Relaxed structures: Hg4ZnSe2Te3

One point defect at a time was put into Hg4ZnSe2Te3: Te vacancy (site 3 of 3); Hg vacancy (site 2 of 4). The perfect cell has 30 atoms. Its lattice was held, and the atoms relaxed.

Hg4ZnSe2Te3 (Cm), relaxed in r2SCAN:
{"group": "Cm", "cell": {"a": 7.737, "b": 4.467, "c": 18.518, "beta": 98.01}, "sites": [["Hg", "2a", 0.2025, 0, 0.6074], ["Hg", "2a", 0.3059, 0.5, 0.4169], ["Hg", "2a", 0.401, 0, 0.2039], ["Hg", "2a", 0.4966, 0.5, 0.99], ["Se", "2a", 0.2515, 0, 0.7541], ["Se", "2a", 0.3538, 0.5, 0.5613], ["Te", "2a", 0.0474, 0, 0.1431], ["Te", "2a", 0.1435, 0.5, 0.9305], ["Te", "2a", 0.4524, 0, 0.3566], ["Zn", "2a", 0.0955, 0.5, 0.7862]]}

Hg4ZnSe2Te3 (Cm), relaxed in PBEsol:
{"group": "Cm", "cell": {"a": 7.674, "b": 4.431, "c": 18.343, "beta": 98.02}, "sites": [["Hg", "2a", 0.2026, 0, 0.6076], ["Hg", "2a", 0.3057, 0.5, 0.4167], ["Hg", "2a", 0.401, 0, 0.2036], ["Hg", "2a", 0.4966, 0.5, 0.99], ["Se", "2a", 0.2516, 0, 0.7546], ["Se", "2a", 0.3538, 0.5, 0.5613], ["Te", "2a", 0.0474, 0, 0.1432], ["Te", "2a", 0.1435, 0.5, 0.9307], ["Te", "2a", 0.4523, 0, 0.3565], ["Zn", "2a", 0.0953, 0.5, 0.7858]]}

Hg4ZnSe2Te3 (Cm), relaxed in r2SCAN+D4:
{"group": "Cm", "cell": {"a": 7.701, "b": 4.446, "c": 18.451, "beta": 98.0}, "sites": [["Hg", "2a", 0.0034, 0, 0.0099], ["Hg", "2a", 0.099, 0.5, 0.796], ["Hg", "2a", 0.194, 0, 0.5829], ["Hg", "2a", 0.2975, 0.5, 0.3925], ["Se", "2a", 0.1462, 0, 0.4385], ["Se", "2a", 0.2484, 0.5, 0.2458], ["Te", "2a", 0.0476, 0.5, 0.6434], ["Te", "2a", 0.3566, 0, 0.0698], ["Te", "2a", 0.4527, 0.5, 0.8571], ["Zn", "2a", 0.4046, 0, 0.2142]]}

A neutral Te vacancy (site 3 of 3) in Hg4ZnSe2Te3 (Cm), 30-atom cell, relaxed in r2SCAN:
29
Lattice="0 -7.7367 0 -6.7002 -3.8684 0 2.2334 -1.2895 -18.3379" pbc="T T T"
Hg 0.28 -4.336 -17.795
Hg 1.661 -1.943 -17.795
Te -4.562 -10.473 -17.185
Te -2.145 -6.286 -17.185
Zn -3.915 -10.088 -14.706
Zn -2.155 -7.039 -14.706
Zn 0.059 -2.613 -14.09
Se 0.038 -7.926 -13.932
Se -2.05 -3.807 -13.932
Se -4.397 -7.777 -13.845
Hg -0.044 -7.755 -11.221
Hg -2.24 -3.821 -11.221
Hg -4.395 -7.778 -11.017
Se -4.446 -5.15 -10.377
Se 0.004 -5.18 -10.377
Se -2.2 -9.045 -10.22
Hg -0.045 -5.194 -7.699
Hg -4.458 -5.1 -7.699
Hg -2.291 -8.993 -7.48
Te 0.007 -2.583 -6.62
Te -4.533 -10.32 -6.483
Te -2.262 -6.388 -6.483
Hg -0.157 -2.488 -3.821
Hg -4.478 -10.439 -3.608
Hg -2.133 -6.376 -3.608
Te -4.51 -7.712 -2.815
Te -0.03 -7.778 -2.454
Te -2.213 -3.822 -2.454
Hg -4.926 -7.472 -0.092

A neutral Te vacancy (site 3 of 3) in Hg4ZnSe2Te3 (Cm), 30-atom cell, relaxed in PBEsol:
29
Lattice="0 -7.674 0 -6.6459 -3.837 0 2.2153 -1.279 -18.1637" pbc="T T T"
Hg -2.683 -8.683 -18.153
Hg 0.289 -4.316 -17.692
Hg 1.667 -1.93 -17.692
Te 2.077 -6.594 -17.064
Te -2.112 -6.176 -17.064
Zn -4.287 -10.228 -14.485
Zn -2.147 -6.522 -14.485
Zn 0.065 -2.595 -13.964
Se 0.064 -7.778 -13.782
Se -4.392 -7.696 -13.777
Se -2.094 -3.84 -13.782
Hg 0.03 -7.697 -11.073
Hg -2.18 -3.851 -11.073
Hg -4.368 -7.71 -11.047
Se -2.175 -8.976 -10.196
Se -4.385 -5.138 -10.236
Se 0.042 -5.145 -10.236
Hg -4.399 -5.111 -7.58
Hg 0.012 -5.146 -7.58
Hg -2.238 -8.94 -7.527
Te 0.01 -2.564 -6.52
Te -4.434 -10.25 -6.429
Te -2.201 -6.383 -6.429
Hg -0.115 -2.492 -3.735
Hg -4.421 -10.327 -3.6
Hg -2.129 -6.356 -3.6
Te -4.46 -7.657 -2.722
Te -0.008 -7.701 -2.447
Te -2.196 -3.816 -2.447

A neutral Te vacancy (site 3 of 3) in Hg4ZnSe2Te3 (Cm), 30-atom cell, relaxed in r2SCAN+D4:
29
Lattice="0 -7.7008 0 -6.669 -3.8504 0 2.223 -1.2835 -18.2715" pbc="T T T"
Hg 0.209 -4.281 -17.693
Hg 1.589 -1.891 -17.693
Te -4.582 -10.41 -17.133
Te -2.168 -6.228 -17.133
Zn -3.953 -10.084 -14.644
Zn -2.136 -6.936 -14.644
Zn 0.067 -2.606 -14.071
Se 0.056 -7.876 -13.898
Se -2.043 -3.811 -13.898
Se -4.375 -7.742 -13.806
Hg -0.027 -7.729 -11.187
Hg -2.212 -3.813 -11.187
Hg -4.366 -7.747 -10.993
Se 0.014 -5.163 -10.345
Se -4.414 -5.132 -10.345
Se -2.178 -9.01 -10.192
Hg -0.034 -5.177 -7.681
Hg -4.426 -5.083 -7.681
Hg -2.263 -8.961 -7.464
Te 0.022 -2.579 -6.585
Te -4.5 -10.278 -6.456
Te -2.241 -6.365 -6.456
Hg -0.142 -2.485 -3.794
Hg -4.446 -10.41 -3.599
Hg -2.1 -6.346 -3.599
Te -4.472 -7.686 -2.798
Te -0.021 -7.747 -2.422
Te -2.193 -3.809 -2.422
Hg -4.909 -7.433 -0.085

A neutral Hg vacancy (site 2 of 4) in Hg4ZnSe2Te3 (Cm), 30-atom cell, relaxed in r2SCAN:
29
Lattice="0 -7.7367 0 -6.7002 -3.8684 0 2.2334 -1.2895 -18.3379" pbc="T T T"
Te -4.484 -10.319 -17.138
Te -2.226 -6.452 -17.14
Te -0.006 -2.562 -17.138
Zn -4.457 -10.306 -14.478
Zn -2.25 -6.438 -14.48
Zn -0.004 -2.592 -14.478
Se -0.003 -7.735 -13.857
Se -4.47 -7.736 -13.835
Se -2.236 -3.866 -13.835
Hg -4.448 -7.739 -11.118
Hg 0.001 -7.737 -11.144
Hg -2.222 -3.883 -11.118
Se -2.22 -9.035 -10.251
Se -4.464 -5.16 -10.255
Se 0.014 -5.165 -10.251
Hg -2.229 -8.938 -7.554
Hg -4.393 -5.2 -7.56
Hg -0.074 -5.205 -7.554
Te -4.462 -10.318 -6.46
Te 0.004 -2.582 -6.46
Te -2.234 -6.447 -6.316
Hg -4.471 -10.308 -3.421
Hg -0.009 -2.579 -3.421
Te -4.193 -7.573 -2.757
Te -0.278 -7.576 -2.756
Te -2.239 -4.187 -2.757
Hg -4.518 -7.761 -0.018
Hg -6.662 -3.891 -0.013
Hg -2.238 -3.812 -0.018

A neutral Hg vacancy (site 2 of 4) in Hg4ZnSe2Te3 (Cm), 30-atom cell, relaxed in PBEsol:
29
Lattice="0 -7.674 0 -6.6459 -3.837 0 2.2153 -1.279 -18.1637" pbc="T T T"
Te -4.433 -10.23 -16.995
Te -2.221 -6.391 -16.994
Te -0.003 -2.557 -16.995
Zn -4.42 -10.225 -14.335
Zn -2.227 -6.388 -14.334
Zn -0.001 -2.57 -14.335
Se -4.432 -7.675 -13.698
Se 0 -7.674 -13.721
Se -2.215 -3.835 -13.698
Hg -4.423 -7.677 -10.995
Hg 0.001 -7.675 -11.017
Hg -2.208 -3.842 -10.995
Se -2.206 -8.953 -10.131
Se -4.426 -5.119 -10.137
Se 0.004 -5.124 -10.131
Hg -2.21 -8.845 -7.464
Hg -4.337 -5.17 -7.473
Hg -0.091 -5.175 -7.464
Te -4.426 -10.235 -6.4
Te 0.004 -2.56 -6.4
Te -2.217 -6.394 -6.166
Hg -4.436 -10.23 -3.438
Hg -0.004 -2.555 -3.438
Te -4.131 -7.499 -2.762
Te -0.311 -7.495 -2.766
Te -2.218 -4.184 -2.762
Hg -4.455 -7.684 -0.029
Hg -6.63 -3.846 -0.033
Hg -2.219 -3.811 -0.029

A neutral Hg vacancy (site 2 of 4) in Hg4ZnSe2Te3 (Cm), 30-atom cell, relaxed in r2SCAN+D4:
29
Lattice="0 -7.7008 0 -6.669 -3.8504 0 2.223 -1.2835 -18.2715" pbc="T T T"
Te -4.459 -10.273 -17.078
Te -2.215 -6.422 -17.079
Te -0.002 -2.553 -17.078
Zn -4.434 -10.258 -14.424
Zn -2.239 -6.408 -14.425
Zn -0.002 -2.582 -14.424
Se -4.449 -7.7 -13.786
Se -0.001 -7.7 -13.81
Se -2.225 -3.848 -13.786
Hg -4.432 -7.702 -11.076
Hg -0.002 -7.7 -11.105
Hg -2.215 -3.862 -11.076
Se -2.213 -8.989 -10.209
Se -4.445 -5.134 -10.213
Se 0.009 -5.14 -10.209
Hg -2.22 -8.887 -7.52
Hg -4.366 -5.18 -7.527
Hg -0.083 -5.185 -7.52
Te -4.443 -10.269 -6.435
Te 0.003 -2.569 -6.435
Te -2.225 -6.416 -6.256
Hg -4.449 -10.264 -3.411
Hg -0.005 -2.566 -3.411
Te -4.157 -7.531 -2.758
Te -0.294 -7.531 -2.759
Te -2.226 -4.186 -2.758
Hg -4.492 -7.725 -0.027
Hg -6.629 -3.874 -0.026
Hg -2.225 -3.798 -0.027
